Crystal record: PrScAgZn (P4mm)

The starting structure is that of PrAg (Pm-3m), with half of the Pr replaced by Sc and half of the Ag replaced by Zn in one ordered arrangement.

Method
PBEsol: plane-wave DFT (VASP), gave the structure
SevenNet-0: machine-learned potential, relaxed for itself
r2SCAN: meta-GGA DFT (our DFT code), at the PBEsol geometry

Computing times, on virtual CPUs of a shared Intel Xeon (Granite Rapids) server
Method | k-points | One run
PBEsol (VASP) | 11×11×5 | not given
r2SCAN (our DFT code) | 11×11×5 | 3.6 min on 2 CPUs
SevenNet-0 | n/a | under 1 s on 1 CPU
One run is the wall time to compute the 4-atom cell from scratch, at fixed geometry with those k-points, plus any analysis of its bands, orbitals and charges, which differs between methods.

The density of states is a broadened average over interpolated bands, and can be 20% or more from the value at the Fermi level itself. PBEsol: Without U the 4f levels lie too near the Fermi level. r2SCAN: Without U the 4f levels lie too near the Fermi level. The Fermi velocity is from interpolated bands, which at times puts it 10 to 20% too low. The spins were started parallel, and another order may lie lower.

Properties
Property | PBEsol | SevenNet-0 | r2SCAN
Formation energy (eV/atom) | −0.248 | −0.305 | n/a
Spin moment per atom (μB) | 0.63 | n/a | 0.65
Volume per atom (Å³) | 20.77 | 22.71 | n/a
Bulk modulus (GPa) | n/a | 58 | n/a
Density of states at E_F (states/eV per atom) | 2.63 | n/a | 1.06
Mean Fermi velocity (10⁵ m/s) | 1.0 | n/a | 2.7

It has no band gap in PBEsol, and the states at the Fermi level are mainly Pr f. PBEsol in our DFT code has no result, as its electronic state failed the program's own checks. PBE+U in our DFT code has no result, as its electronic state failed the program's own checks.

Stability
At 0 K, SevenNet-0 finds no imaginary vibration in a supercell of 16 atoms.

Structure
The crystal is tetragonal (P4mm). Its primitive cell in POSCAR format:
PrScAgZn
1.0
3.3286 0 0
0 3.3286 0
0 0 7.4978
Sc Zn Ag Pr
1 1 1 1
Direct
0.5 0.5 0.256
0 0 0.465
0 0 0.038
0.5 0.5 0.741